Hexagonal V3MoN4 from first principles

This crystal was built from W3MoN4 (P-6m2; itself made from WN by substitution) by replacing W by V.

Our DFT code relaxed the cell in r2SCAN, with our DFT code's soft PAW datasets, plane waves to 500 eV, Gaussian smearing of 0.1 eV. A copy was also relaxed with the hybrid HSE06 (our DFT code).

Computing times, on virtual CPUs of a shared AMD EPYC server
Method | k-points | One run
r2SCAN (our DFT code) | 8×8×14 | 50 s on 1 CPU
LAK (VASP) | 8×8×14 | not given
HSE06 (our DFT code) | 7×7×11 | 82 s on 4 CPUs
HISS+SOC (our DFT code) | 7×7×11 | 3.8 min on 16 CPUs
PBEsol+DMFT (w2dynamics) | 20×10×10 | not given
One run is the wall time to compute the 8-atom cell from scratch, at fixed geometry with those k-points, plus any analysis of its bands, orbitals and charges, which differs between methods. DMFT's k-points and times are for primitive cells, which can have fewer atoms, and one run covers its bands and all the iterations of its loop.

The resistivity is only the part that phonons cause in a perfect, ordered crystal, by the Boltzmann equation with harmonic phonons and no thermal expansion. In tests, half of 74 compounds measured 1.1 to 2 times r2SCAN's value, or 1.2 to 2.1 times PBEsol's, in part from their defects. A quarter measured more, carbides often several times as much, and a few about a third less than was computed. The mean over directions is the inverse of the mean conductivity, and is near a polycrystal's value. HSE06 tends to make a metal's bands too wide and its moments too large, so a GGA is often nearer to measurement.

The crystal is hexagonal (P-6m2). Its primitive cell in JSON:
{"lattice_angstrom": [[5.5382, 0.0, 0.0], [-2.7691, 4.7963, 0.0], [0.0, 0.0, 2.678]], "species": ["N", "N", "N", "N", "Mo", "V", "V", "V"], "fractional": [[0.6667, 0.3333, 0.0], [0.6758, 0.8379, 0.0], [0.1621, 0.3242, 0.0], [0.1621, 0.8379, 0.0], [0.3333, 0.6667, 0.5], [0.3351, 0.1675, 0.5], [0.8325, 0.1675, 0.5], [0.8325, 0.6649, 0.5]]}

At 0 K, r2SCAN finds no imaginary vibration in a supercell of 160 atoms.

Property | r2SCAN | HSE06
Formation energy (eV/atom) | −1.147 | −1.085
Volume per atom (Å³) | 8.89 | 8.68
Resistivity from phonons at 300 K (mean over directions), in μΩ cm | 10.7 | n/a
Bulk modulus (GPa) | n/a | 386

It has no band gap in r2SCAN, and the states at the Fermi level are mainly V d. It has none in HSE06 or HISS+SOC either. Dynamical mean-field theory (PBEsol+DMFT in w2dynamics; U = 3.7 eV and J = 0.53 eV on Mo d; U = 5.8 eV and J = 0.64 eV on V d; a static U of 6 eV on N p) describes the paramagnet at 600 K. Such results depend on U and J, and some true Mott insulators stay metals. The paramagnet is a Fermi liquid. It has a mass enhancement of 1.2 and no large unscreened d moment.